Relaxed structures: In2PAs

In In2PAs, every In atom was replaced by Al, Ga or Sb. Each began in the structure of In2PAs, and the atoms and the lattice relaxed within its symmetry.

Sb2PAs (P-4m2), unstable to distortion according to a learned potential, relaxed in PBE (VASP):
{"group": "P-4m2", "cell": {"a": 3.935, "c": 7.641}, "sites": [["As", "1b", 0.5, 0.5, 0], ["P", "1d", 0, 0, 0.5], ["Sb", "2g", 0, 0.5, 0.2612]]}

Ga2PAs (P-4m2), held on the lattice of In2PAs, relaxed in PBE (VASP):
{"group": "P-4m2", "cell": {"a": 4.294, "c": 6.075}, "sites": [["As", "1b", 0.5, 0.5, 0], ["Ga", "2g", 0, 0.5, 0.2583], ["P", "1d", 0, 0, 0.5]]}
